Computed properties of Li2MnCl4 (I-42m)

The starting structure is a calculated one from the Alexandria database (agm005852433).

We optimised the atoms and lattice with plane-wave PBEsol in VASP, keeping the symmetry. We then ran the hybrid HSE06 (Quantum ESPRESSO) on the result. For comparison we relaxed it with the machine-learned potential MACE-MPA-0.

Computing times, on virtual CPUs of a shared Intel Xeon server
Method | k-points | One run
PBEsol (VASP) | 6×6×6 | not given
r2SCAN (Quantum ESPRESSO) | 6×6×6 | 7.5 min on 12 CPUs
HSE06 (Quantum ESPRESSO) | 4×4×4 | 43 min on 16 CPUs
DD-r2SCANH (VASP) | 4×4×4 | not given
MACE-MPA-0 | n/a | under 1 s on 1 CPU
PBEsol+DMFT (w2dynamics) | 6×6×6 | not given
One run is the wall time to compute the 7-atom cell from scratch, at fixed geometry with those k-points, plus any analysis of its bands, orbitals and charges, which differs between methods. One run of DD-r2SCANH (VASP) leaves out the run for its permittivity. DMFT's k-points and times are for primitive cells, which can have fewer atoms, and one run covers its bands and all the iterations of its loop.

The formation energy's elemental references include antiferromagnetic fcc Mn. Bulk Li2MnCl4 was computed with parallel spins. At its relaxed geometry under PBEsol, the lower of two antiparallel starts ends within 15 meV per magnetic atom, so the true order is left open.

Tetragonal, I-42m (No. 121), with a = 5.536 Å, c = 10.671 Å
Li 4d (0, 1/2, 1/4)
Cl 8i (0.257, 0.257, 0.3739)
Mn 2a (0, 0, 0)

Property | Method and value
Band gap (eV) | PBEsol gives 2.74, HSE06 gives 5.67
Formation energy (eV/atom) | PBEsol gives −1.487, MACE-MPA-0 gives −1.626
Spin moment per atom (μB) | PBEsol gives 0.71, HSE06 gives 0.71
Volume per atom (Å³) | PBEsol gives 23.36, MACE-MPA-0 gives 25.70

In PBEsol the valence edge is mainly Mn d and Cl p; the conduction edge is mainly Mn d. The hybrid DD-r2SCANH in the program VASP disagrees on the band gap, giving 7.81 eV. LDA in the program GPAW disagrees on the volume per atom, giving 21.25 Å³. Dynamical mean-field theory (PBEsol+DMFT in w2dynamics; U = 6.8 eV and J = 0.76 eV on Mn d; a static U of 4 eV on Cl p) describes the paramagnet at 600 K. Such results depend on U and J, and a gap is typically 0.6 eV off. The paramagnet is an insulator, whose states are 48% Mn d just below the gap and 80% just above. It has a gap of about 5.8 eV and unscreened d moments of up to 4.8 μB.

At 0 K, PBEsol finds no imaginary vibration at the zone centre.